Relaxed structures: MgLa2SiO6

In MgLa2SiO6, one Mg atom in 7 was replaced by Cu or Ga. All runs used one cell of 70 atoms, in which the atoms and the lattice relaxed.

MgLa2SiO6 (R-3), relaxed in CAM-B3LYP:
{"group": "R-3", "cell": {"a": 5.403, "c": 13.139}, "sites": [["La", "6c", 0, 0, 0.2503], ["Mg", "3a", 0, 0, 0], ["O", "18f", 0.0225, 0.5496, 0.2451], ["Si", "3b", 0, 0, 0.5]]}

Cu substituting for Mg in MgLa2SiO6 (R-3), 1 in 7, spin-polarized, relaxed in r2SCAN:
{"group": "R-3", "cell": {"a": 14.301, "c": 13.142}, "sites": [["Cu", "3a", 0, 0, 0], ["La", "6c", 0, 0, 0.2486], ["La", "18f", 0.0472, 0.2373, 0.9174], ["La", "18f", 0.0473, 0.2374, 0.4164], ["Mg", "18f", 0.0476, 0.238, 0.667], ["O", "18f", 0.0073, 0.1218, 0.0885], ["O", "18f", 0.0171, 0.5144, 0.7547], ["O", "18f", 0.0218, 0.6018, 0.0877], ["O", "18f", 0.0257, 0.6363, 0.578], ["O", "18f", 0.038, 0.1164, 0.5786], ["O", "18f", 0.0686, 0.8392, 0.7542], ["O", "18f", 0.074, 0.8745, 0.2448], ["Si", "3b", 0, 0, 0.5], ["Si", "18f", 0.0478, 0.2393, 0.1674]]}

Cu substituting for Mg in MgLa2SiO6 (R-3), 1 in 7, spin-polarized, relaxed in PBEsol:
{"group": "R-3", "cell": {"a": 14.262, "c": 13.065}, "sites": [["Cu", "3a", 0, 0, 0], ["La", "6c", 0, 0, 0.2481], ["La", "18f", 0.0471, 0.8098, 0.9177], ["La", "18f", 0.0472, 0.8099, 0.4163], ["Mg", "18f", 0.0476, 0.8096, 0.6671], ["O", "18f", 0.005, 0.884, 0.088], ["O", "18f", 0.0183, 0.502, 0.7543], ["O", "18f", 0.0227, 0.4222, 0.0874], ["O", "18f", 0.0249, 0.3873, 0.5783], ["O", "18f", 0.0399, 0.9227, 0.5789], ["O", "18f", 0.0693, 0.2314, 0.7539], ["O", "18f", 0.0731, 0.1974, 0.245], ["Si", "3b", 0, 0, 0.5], ["Si", "18f", 0.0479, 0.8085, 0.1674]]}

Cu substituting for Mg in MgLa2SiO6 (R-3), 1 in 7, spin-polarized, relaxed in r2SCAN+rVV10:
{"group": "R-3", "cell": {"a": 14.254, "c": 13.105}, "sites": [["Cu", "3a", 0, 0, 0], ["La", "6c", 0, 0, 0.2486], ["La", "18f", 0.0472, 0.2373, 0.9174], ["La", "18f", 0.0473, 0.2375, 0.4165], ["Mg", "18f", 0.0476, 0.238, 0.667], ["O", "18f", 0.0083, 0.122, 0.0884], ["O", "18f", 0.0163, 0.5135, 0.7547], ["O", "18f", 0.0217, 0.6027, 0.0877], ["O", "18f", 0.0258, 0.6355, 0.5781], ["O", "18f", 0.0371, 0.1163, 0.5787], ["O", "18f", 0.0686, 0.84, 0.7541], ["O", "18f", 0.0741, 0.8737, 0.2449], ["Si", "3b", 0, 0, 0.5], ["Si", "18f", 0.0478, 0.2393, 0.1674]]}

Ga substituting for Mg in MgLa2SiO6 (R-3), 1 in 7, relaxed in r2SCAN:
{"group": "R-3", "cell": {"a": 14.249, "c": 13.164}, "sites": [["Ga", "3a", 0, 0, 0], ["La", "6c", 0, 0, 0.2517], ["La", "18f", 0.0475, 0.2375, 0.4168], ["La", "18f", 0.0478, 0.2398, 0.9163], ["Mg", "18f", 0.0477, 0.2381, 0.6671], ["O", "18f", 0.0132, 0.1192, 0.0858], ["O", "18f", 0.014, 0.5091, 0.7541], ["O", "18f", 0.02, 0.6061, 0.0881], ["O", "18f", 0.0291, 0.632, 0.5784], ["O", "18f", 0.0325, 0.1152, 0.5785], ["O", "18f", 0.0666, 0.8449, 0.7558], ["O", "18f", 0.0748, 0.8699, 0.2434], ["Si", "3b", 0, 0, 0.5], ["Si", "18f", 0.0482, 0.2389, 0.167]]}

Ga substituting for Mg in MgLa2SiO6 (R-3), 1 in 7, relaxed in PBEsol:
{"group": "R-3", "cell": {"a": 14.213, "c": 13.094}, "sites": [["Ga", "3a", 0, 0, 0], ["La", "6c", 0, 0, 0.2518], ["La", "18f", 0.0475, 0.8099, 0.4166], ["La", "18f", 0.0478, 0.8078, 0.9165], ["Mg", "18f", 0.0477, 0.8096, 0.6671], ["O", "18f", 0.0092, 0.8912, 0.0857], ["O", "18f", 0.0163, 0.5037, 0.7536], ["O", "18f", 0.0213, 0.4176, 0.0878], ["O", "18f", 0.0278, 0.3934, 0.5788], ["O", "18f", 0.0361, 0.9197, 0.5788], ["O", "18f", 0.0678, 0.2253, 0.7555], ["O", "18f", 0.0735, 0.2014, 0.2436], ["Si", "3b", 0, 0, 0.5], ["Si", "18f", 0.0483, 0.8094, 0.167]]}

Ga substituting for Mg in MgLa2SiO6 (R-3), 1 in 7, relaxed in r2SCAN+rVV10:
{"group": "R-3", "cell": {"a": 14.205, "c": 13.126}, "sites": [["Ga", "3a", 0, 0, 0], ["La", "6c", 0, 0, 0.2517], ["La", "18f", 0.0476, 0.2377, 0.4167], ["La", "18f", 0.0478, 0.2398, 0.9163], ["Mg", "18f", 0.0477, 0.2381, 0.6671], ["O", "18f", 0.0127, 0.5075, 0.754], ["O", "18f", 0.0151, 0.1198, 0.0858], ["O", "18f", 0.0196, 0.6074, 0.088], ["O", "18f", 0.0294, 0.6306, 0.5786], ["O", "18f", 0.0311, 0.1148, 0.5785], ["O", "18f", 0.0663, 0.8461, 0.7558], ["O", "18f", 0.0752, 0.8686, 0.2436], ["Si", "3b", 0, 0, 0.5], ["Si", "18f", 0.0482, 0.2388, 0.167]]}
